Computed properties of MoZn5 (P-62m)

MoZn5 was derived from MoPd5 (P-62m) by replacing Pd by Zn.

How was it computed?
The geometry is from r2SCAN (our DFT code, 500 eV cutoff) under symmetry constraints. Values from the hybrid HSE06 (our DFT code) and PBEsol (our DFT code) follow a separate relaxation.

Computing times, on virtual CPUs of a shared AMD EPYC server
Method | k-points | One run
r2SCAN (our DFT code) | 9×9×8 | 40 s on 1 CPU
PBEsol (our DFT code) | 9×9×8 | 25 s on 1 CPU
MS-B86bl (VASP) | 9×9×8 | not given
r2SCAN (our DFT code, second run) | 9×9×8 | 68 s on 1 CPU
HSE06 (our DFT code) | 7×7×7 | 41 s on 4 CPUs
HISS (our DFT code) | 7×7×7 | 45 s on 4 CPUs
PBEsol+DMFT (w2dynamics) | 12×12×12 | not given
One run is the wall time to compute the 6-atom cell from scratch, at fixed geometry with those k-points, plus any analysis of its bands, orbitals and charges, which differs between methods. DMFT's k-points and times are for primitive cells, which can have fewer atoms, and one run covers its bands and all the iterations of its loop.

A machine-learned potential finds that this structure, once disturbed, distorts and gains at least 109 meV per atom. HSE06 tends to make a metal's bands too wide and its moments too large, so a GGA is often nearer to measurement. The density of states is a broadened average over interpolated bands, and can be 20% or more from the value at the Fermi level itself.

What does the calculation predict?
Property | r2SCAN | HSE06 | PBEsol
Formation energy (eV/atom) | 0.187 | 0.248 | 0.180
Volume per atom (Å³) | 14.21 | 14.66 | 14.01
Bulk modulus (GPa) | 123 | 106 | 124
Density of states at E_F (states/eV per atom) | 0.43 | 0.36 | 0.49
Shear modulus (GPa) | 50 | 45 | 47

It has no band gap in r2SCAN, and the states at the Fermi level are mainly Mo d. It has none in HSE06 or HISS either. The machine-learned potential SevenNet-l3i5 has no result, as it relaxes the crystal to another structure. Dynamical mean-field theory (PBEsol+DMFT in w2dynamics; U = 3.2 eV and J = 0.53 eV on Mo d) describes the paramagnet at 600 K. Such results depend on U and J. The paramagnet is a Fermi liquid. It has a mass enhancement of 1.3 and no large unscreened d moment.

What is known of its stability?
At 0 K, PBEsol finds no imaginary vibration at the zone centre. In r2SCAN it is unstable against its elements.

Where are the atoms?
The crystal is hexagonal (P-62m). Its primitive cell in JSON:
{"lattice_angstrom": [[4.9197, 0.0, 0.0], [-2.4599, 4.2606, 0.0], [0.0, 0.0, 4.0664]], "species": ["Mo", "Zn", "Zn", "Zn", "Zn", "Zn"], "fractional": [[0.0, 0.0, 0.0], [0.3333, 0.6667, 0.0], [0.6667, 0.3333, 0.0], [0.3667, 0.0, 0.5], [0.6333, 0.6333, 0.5], [0.0, 0.3667, 0.5]]}